LiVRuSi (F-43m)

This crystal was built from LiTaRuSi (F-43m) by replacing Ta by V.

Structure relaxed by PBEsol in the program VASP. Relaxed separately: the hybrid HSE06 (VASP), the machine-learned potential PET-OMat-S and r2SCAN (GPAW).

Computing times, on virtual CPUs of a shared Intel Xeon server
Method | k-points | One run
PBEsol (VASP) | 9×9×9 | not given
r2SCAN (GPAW) | 9×9×9 | 96 s on 2 CPUs
r2SCAN0 (VASP) | 4×4×4 | not given
HSE06 (VASP) | 4×4×4 | not given
RPA@r2SCAN (VASP) | n/a | not given
PET-OMat-S | n/a | under 1 s on 1 CPU
PBEsol+DMFT (w2dynamics) | 18×18×18 | not given
One run is the wall time to compute the 4-atom cell from scratch, at fixed geometry with those k-points, plus any analysis of its bands, orbitals and charges, which differs between methods. Semilocal runs correct the energies, forces and stresses of r2SCAN0 (VASP) and HSE06 (VASP) for a coarse k-mesh, and a single run's time leaves them out. The RPA's time for a cell covers about twenty starts of its program, on the primitive cell and several k-meshes, which count as one run. DMFT's k-points and times are for primitive cells, which can have fewer atoms, and one run covers its bands and all the iterations of its loop.

The HSE06 k-mesh is coarse, which can put its gap about 0.1 eV off.

The crystal is cubic, F-43m (No. 216), with a = 5.797 Å. Its sites are Li 4a (0, 0, 0); Si 4d (1/4, 1/4, 3/4); Ru 4b (0, 0, 1/2); V 4c (1/4, 1/4, 1/4).

At 0 K, PBEsol finds no imaginary vibration at the zone centre. The RPA's numerical error is about 5 meV per atom in a crystal with a clear gap and 15 in one without, or at times three times that, so it doesn't resolve smaller differences. In RPA@r2SCAN (VASP), at the PBEsol geometry and so with some strain energy, this crystal's formation energy from the elements is −0.469 eV/atom.

Property | PBEsol | HSE06 | PET-OMat-S | r2SCAN
Band gap (eV) | 0.09 | 0.98 | n/a | 0.36
Formation energy (eV/atom) | −0.516 | −0.650 | −0.490 | −0.531
Volume per atom (Å³) | 12.17 | 12.15 | 12.52 | 12.45
Bulk modulus (GPa) | 193 | n/a | 170 | 190
Harmonic-mean electron mass (m_e) | n/a | 0.619 | n/a | 0.559
Harmonic-mean hole mass (m_e) | n/a | 0.59 | n/a | 0.71
Shear modulus (GPa) | 101 | n/a | 89 | 100
Debye temperature from elasticity (K) | 573 | n/a | 542 | 572
Highest TO phonon at Γ (cm⁻¹) | 507 | n/a | 489 | 507

r2SCAN0 typically makes a semiconductor's gap 0.7 eV too wide. The hybrid r2SCAN0 in the program VASP disagrees on the band gap, giving 1.87 eV. Dynamical mean-field theory (PBEsol+DMFT in w2dynamics; U = 4.7 eV and J = 0.62 eV on Ru d; U = 4.9 eV and J = 0.64 eV on V d) describes the paramagnet at 600 K. Such results depend on U and J. The paramagnet is a semimetal, or has a gap too narrow to survive at this temperature. It has no large unscreened d moment.